Relaxed structures: GaSe

In GaSe, one Se atom in 14 (site 2 of 2) was replaced by P, S or Bi. All runs used one cell of 28 atoms, in which the atoms and the lattice relaxed.

GaSe (R3m), relaxed in PBE+D3(BJ) (VASP):
{"group": "R3m", "cell": {"a": 3.773, "c": 23.749}, "sites": [["Ga", "3a", 0, 0, 0.0513], ["Ga", "3a", 0, 0, 0.9484], ["Se", "3a", 0, 0, 0.2321], ["Se", "3a", 0, 0, 0.4342]]}

P substituting for Se (site 2 of 2) in GaSe (R3m), 1 in 14, relaxed in PBE+D3(BJ) (VASP):
{"group": "R3", "cell": {"a": 10.01, "c": 23.176}, "sites": [["Ga", "3a", 0, 0, 0.3772], ["Ga", "3a", 0, 0, 0.4823], ["Ga", "9b", 0.0449, 0.8202, 0.04], ["Ga", "9b", 0.0471, 0.8086, 0.1463], ["Ga", "9b", 0.143, 0.4287, 0.482], ["Ga", "9b", 0.143, 0.4283, 0.3766], ["P", "3a", 0, 0, 0.9929], ["Se", "3a", 0, 0, 0.1969], ["Se", "9b", 0.0476, 0.8093, 0.8652], ["Se", "9b", 0.0476, 0.8095, 0.6605], ["Se", "9b", 0.1429, 0.4273, 0.1983], ["Se", "9b", 0.1434, 0.4292, 0.994]]}

S substituting for Se (site 2 of 2) in GaSe (R3m), 1 in 14, relaxed in PBE+D3(BJ) (VASP):
{"group": "R3", "cell": {"a": 9.947, "c": 23.719}, "sites": [["Ga", "3a", 0, 0, 0.5204], ["Ga", "3a", 0, 0, 0.6234], ["Ga", "9b", 0.0481, 0.2382, 0.1868], ["Ga", "9b", 0.0496, 0.2389, 0.2898], ["Ga", "9b", 0.1433, 0.7132, 0.5197], ["Ga", "9b", 0.1469, 0.7123, 0.6228], ["S", "3a", 0, 0, 0.0002], ["Se", "3a", 0, 0, 0.8023], ["Se", "9b", 0.0481, 0.2381, 0.4705], ["Se", "9b", 0.0502, 0.2407, 0.6727], ["Se", "9b", 0.1431, 0.7169, 0.0062], ["Se", "9b", 0.1435, 0.7146, 0.8034]]}

Bi substituting for Se (site 2 of 2) in GaSe (R3m), 1 in 14, relaxed in PBE+D3(BJ) (VASP):
{"group": "R3", "cell": {"a": 10.117, "c": 23.457}, "sites": [["Bi", "3a", 0, 0, 0.9797], ["Ga", "3a", 0, 0, 0.3795], ["Ga", "3a", 0, 0, 0.4836], ["Ga", "9b", 0.0514, 0.81, 0.1466], ["Ga", "9b", 0.0515, 0.8074, 0.0414], ["Ga", "9b", 0.1392, 0.4309, 0.3774], ["Ga", "9b", 0.1411, 0.4279, 0.4815], ["Se", "3a", 0, 0, 0.1944], ["Se", "9b", 0.0398, 0.8077, 0.6625], ["Se", "9b", 0.0466, 0.8082, 0.8633], ["Se", "9b", 0.1412, 0.428, 0.1987], ["Se", "9b", 0.1434, 0.4365, 0.9955]]}
